Relaxed structures: MgSiO3

In MgSiO3, one Si atom in 8 was replaced by B or Bi. All runs used one cell of 40 atoms, in which the atoms and the lattice relaxed.

B substituting for Si in MgSiO3 (C2/c), 1 in 8, spin-polarized, relaxed in HSE06:
40
Lattice="-3.6039 -4.437 -4.8407 -3.5904 4.4207 -4.8359 5.7115 4.4343 -4.8276" pbc="T T T"
Mg -1.767 3.538 -13.28
O -1.025 3.578 -11.382
Si 0.561 3.622 -11.076
Mg -2.352 2.036 -10.851
O 1.24 2.37 -10.366
O -3.84 0.527 -10.106
O 0.837 4.924 -10.066
O -6.218 0.776 -9.001
O -1.586 2.025 -9.001
O -1.573 5.243 -8.974
Si -4.643 0.8 -8.661
Si 0.009 5.208 -8.649
Mg 1.886 2.397 -8.471
Mg -2.862 3.565 -8.486
Si -0.993 0.759 -8.232
O 0.601 0.801 -7.956
O -4.067 2.05 -7.884
O 0.557 6.477 -7.873
O -4.331 -0.526 -7.678
O 0.306 3.888 -7.667
O 2.889 4.897 -6.895
O -1.763 0.474 -6.782
O 2.552 2.332 -6.6
O -2.095 3.621 -6.589
O -2.013 -1.892 -6.476
Si -0.52 3.627 -6.24
Mg 1.262 0.838 -6.046
Mg -3.269 1.943 -6.049
Si 3.145 3.606 -5.868
B -1.425 -0.639 -5.799
O -0.033 -0.788 -5.558
O 0.058 2.374 -5.472
O 4.718 3.581 -5.5
O -2.218 -0.477 -4.543
O 2.319 3.895 -4.429
O -2.609 2.077 -4.177
Mg 0.803 2.45 -3.641
Si -1.993 0.783 -3.495
O -0.421 0.851 -3.081
Mg 0.216 0.748 -1.183

B substituting for Si in MgSiO3 (C2/c), 1 in 8, spin-polarized, relaxed in PBEsol:
40
Lattice="-3.597 -4.423 -4.8734 -3.6129 4.4247 -4.863 5.6433 4.4075 -4.8056" pbc="T T T"
Mg -1.84 3.563 -13.327
O -1.11 3.577 -11.413
Si 0.483 3.615 -11.116
Mg -2.406 2.01 -10.896
O 1.15 2.347 -10.384
O -3.842 0.54 -10.168
O 0.786 4.927 -10.112
O -6.238 0.792 -9.054
O -1.623 2.034 -9.032
O -1.635 5.216 -9.011
Si -4.655 0.811 -8.719
Si -0.048 5.192 -8.681
Mg 1.866 2.428 -8.485
Mg -2.907 3.572 -8.522
Si -1.042 0.762 -8.235
O 0.561 0.809 -7.964
O -4.091 2.062 -7.917
O 0.489 6.476 -7.899
O -4.339 -0.531 -7.746
O 0.287 3.865 -7.703
O 2.794 4.911 -6.857
O -1.826 0.475 -6.783
O 2.508 2.316 -6.595
O -2.122 3.615 -6.619
O -2.066 -1.908 -6.495
Si -0.542 3.608 -6.262
Mg 1.208 0.824 -6.052
Mg -3.294 1.941 -6.075
B -1.505 -0.706 -5.825
Si 3.091 3.598 -5.846
O -0.091 -0.815 -5.568
O 0.025 2.358 -5.464
O 4.673 3.579 -5.491
O -2.284 -0.506 -4.522
O 2.261 3.869 -4.396
O -2.629 2.088 -4.195
Mg 0.801 2.459 -3.611
Si -2.015 0.784 -3.502
O -0.436 0.842 -3.094
Mg 0.27 0.784 -1.205

B substituting for Si in MgSiO3 (C2/c), 1 in 8, spin-polarized, relaxed in r2SCAN:
40
Lattice="-3.602 -4.4184 -4.8576 -3.6022 4.4107 -4.8504 5.6597 4.41 -4.8029" pbc="T T T"
Mg -1.821 3.544 -13.292
O -1.075 3.569 -11.389
Si 0.512 3.612 -11.089
Mg -2.381 2.01 -10.869
O 1.19 2.358 -10.369
O -3.846 0.536 -10.142
O 0.798 4.919 -10.084
O -6.226 0.779 -9.03
O -1.612 2.023 -9.01
O -1.613 5.213 -8.988
Si -4.65 0.805 -8.694
Si -0.031 5.188 -8.66
Mg 1.864 2.411 -8.469
Mg -2.889 3.558 -8.501
Si -1.032 0.759 -8.222
O 0.564 0.801 -7.949
O -4.086 2.051 -7.901
O 0.505 6.461 -7.877
O -4.332 -0.529 -7.72
O 0.288 3.864 -7.686
O 2.818 4.901 -6.852
O -1.809 0.477 -6.772
O 2.517 2.321 -6.586
O -2.11 3.609 -6.603
O -2.052 -1.902 -6.476
Si -0.536 3.607 -6.251
Mg -3.289 1.938 -6.061
Mg 1.228 0.828 -6.043
B -1.474 -0.668 -5.797
Si 3.098 3.595 -5.841
O -0.074 -0.802 -5.556
O 0.032 2.359 -5.468
O 4.673 3.576 -5.48
O -2.263 -0.496 -4.517
O 2.273 3.868 -4.396
O -2.621 2.077 -4.185
Mg 0.786 2.446 -3.628
Si -2.013 0.784 -3.491
O -0.439 0.841 -3.083
Mg 0.239 0.756 -1.192

Bi substituting for Si in MgSiO3 (C2/c), 1 in 8, spin-polarized, relaxed in HSE06:
40
Lattice="-3.639 -4.5094 -4.9153 -3.5743 4.4649 -4.9228 6.0471 4.5333 -5.1334" pbc="T T T"
Mg -1.485 3.608 -13.741
O -0.694 3.685 -11.858
Si 0.851 3.735 -11.383
Mg -1.854 2.124 -11.279
O 1.514 2.442 -10.72
O -3.035 3.671 -10.645
O 1.009 4.978 -10.293
O -3.809 0.384 -10.167
O -1.237 2.157 -9.394
O -1.366 5.323 -9.302
O -6.193 0.79 -9.159
Si 0.201 5.33 -8.869
Si -4.61 0.771 -8.767
Mg 2.153 2.409 -8.783
Mg -2.533 3.55 -8.717
Si -0.724 0.858 -8.634
O 0.861 0.849 -8.241
O -3.977 2.114 -8.167
O 0.867 6.613 -8.179
O 0.409 4.086 -7.771
O -4.335 -0.428 -7.636
O -1.686 0.675 -7.306
O 3.189 5.159 -7.051
O -2.067 -2.491 -7.042
O 2.814 2.488 -6.875
O -1.996 3.633 -6.759
Si -0.41 3.695 -6.379
Mg 1.597 0.926 -6.322
Mg -3.26 2.136 -6.251
Si 3.439 3.753 -6.142
Bi -1.469 -0.927 -5.964
O 5.045 3.701 -5.845
O 0.203 2.368 -5.735
O 2.665 4.063 -4.721
O -2.638 2.044 -4.299
O -2.639 -0.587 -4.14
Mg 0.745 2.212 -3.874
Si -2.14 0.796 -3.426
O -0.525 0.753 -3.237
Mg 0.223 0.793 -1.28

Bi substituting for Si in MgSiO3 (C2/c), 1 in 8, spin-polarized, relaxed in PBEsol:
40
Lattice="-3.6755 -4.4926 -4.9733 -3.6164 4.4447 -4.973 5.9051 4.5076 -5.0356" pbc="T T T"
Mg -1.67 3.596 -13.746
O -0.869 3.663 -11.854
Si 0.693 3.711 -11.417
Mg -2.063 2.065 -11.266
O 1.369 2.447 -10.696
O -3.182 3.652 -10.669
O 0.919 5.016 -10.378
O -3.876 0.45 -10.327
O -1.384 2.141 -9.389
O -6.279 0.791 -9.264
O -1.476 5.29 -9.339
Si -4.685 0.773 -8.888
Si 0.098 5.308 -8.911
Mg 1.917 2.436 -8.708
Mg -2.674 3.578 -8.736
Si -0.895 0.843 -8.597
O 0.7 0.82 -8.208
O -4.074 2.098 -8.22
O 0.749 6.567 -8.156
O 0.339 4.001 -7.86
O -4.369 -0.503 -7.823
O -1.851 0.696 -7.246
O -2.099 -2.53 -7.121
O 3.035 5.146 -6.927
O 2.668 2.458 -6.814
O -2.086 3.614 -6.787
Si -0.491 3.676 -6.429
Mg 1.471 0.894 -6.287
Mg -3.338 2.052 -6.273
Si 3.286 3.712 -6.043
Bi -1.583 -0.977 -5.949
O 0.111 2.366 -5.73
O 4.896 3.667 -5.734
O 2.49 3.993 -4.599
O -2.644 2.059 -4.315
O -2.708 -0.573 -4.112
Mg 0.692 2.312 -3.859
Si -2.161 0.812 -3.421
O -0.538 0.747 -3.235
Mg 0.206 0.771 -1.277

Bi substituting for Si in MgSiO3 (C2/c), 1 in 8, spin-polarized, relaxed in r2SCAN:
40
Lattice="-3.6681 -4.4857 -4.957 -3.6064 4.4369 -4.9579 5.9195 4.5024 -5.0403" pbc="T T T"
Mg -1.643 3.59 -13.722
O -0.837 3.659 -11.836
Si 0.717 3.707 -11.394
Mg -2.027 2.077 -11.251
O 1.381 2.441 -10.683
O -3.159 3.649 -10.649
O -3.869 0.436 -10.289
O 0.931 4.996 -10.349
O -1.365 2.135 -9.373
O -1.452 5.282 -9.319
O -6.256 0.787 -9.234
Si -4.668 0.767 -8.857
Si 0.116 5.296 -8.893
Mg 1.95 2.425 -8.702
Mg -2.652 3.566 -8.72
Si -0.872 0.844 -8.588
O 0.716 0.824 -8.199
O -4.057 2.09 -8.202
O 0.763 6.556 -8.148
O -4.363 -0.492 -7.784
O 0.347 4.004 -7.835
O -1.822 0.693 -7.243
O -2.104 -2.512 -7.095
O 3.054 5.135 -6.932
O 2.687 2.461 -6.806
O -2.064 3.609 -6.773
Si -0.476 3.671 -6.413
Mg 1.489 0.898 -6.281
Mg -3.32 2.064 -6.262
Si 3.303 3.713 -6.044
Bi -1.566 -0.964 -5.94
O 0.123 2.363 -5.722
O 4.908 3.665 -5.739
O 2.516 3.998 -4.608
O -2.641 2.047 -4.302
O -2.7 -0.573 -4.103
Mg 0.701 2.284 -3.857
Si -2.158 0.805 -3.413
O -0.542 0.743 -3.229
Mg 0.208 0.771 -1.274
